Relaxed structures: LiFeP

One point defect at a time was put into LiFeP: P vacancy; P-on-Fe antisite. The perfect cell has 24 atoms. Its lattice was held, and the atoms relaxed.

A neutral P vacancy in LiFeP (P4/nmm), 24-atom cell, spin-polarized, relaxed in PBEsol (GPAW):
{"group": "I4mm", "cell": {"a": 7.32, "c": 11.734}, "sites": [["Fe", "8d", 0, 0.235, 0.494], ["Fe", "8d", 0, 0.2523, 0.0023], ["Li", "2a", 0, 0, 0.184], ["Li", "2a", 0, 0, 0.6734], ["Li", "4b", 0, 0.5, 0.1729], ["Li", "8c", 0.2397, 0.2397, 0.8253], ["P", "2a", 0, 0, 0.8994], ["P", "4b", 0, 0.5, 0.3951], ["P", "8c", 0.2499, 0.2499, 0.1063]]}

A neutral P vacancy in LiFeP (P4/nmm), 24-atom cell, spin-polarized, relaxed in PBE (SIESTA) (doubtful):
{"group": "I4mm", "cell": {"a": 7.383, "c": 11.785}, "sites": [["Fe", "8d", 0, 0.2341, 0.4928], ["Fe", "8d", 0, 0.2527, 0.0027], ["Li", "2a", 0, 0, 0.1864], ["Li", "2a", 0, 0, 0.674], ["Li", "4b", 0, 0.5, 0.1728], ["Li", "8c", 0.2387, 0.2387, 0.8249], ["P", "2a", 0, 0, 0.899], ["P", "4b", 0, 0.5, 0.3919], ["P", "8c", 0.2494, 0.2494, 0.1083]]}
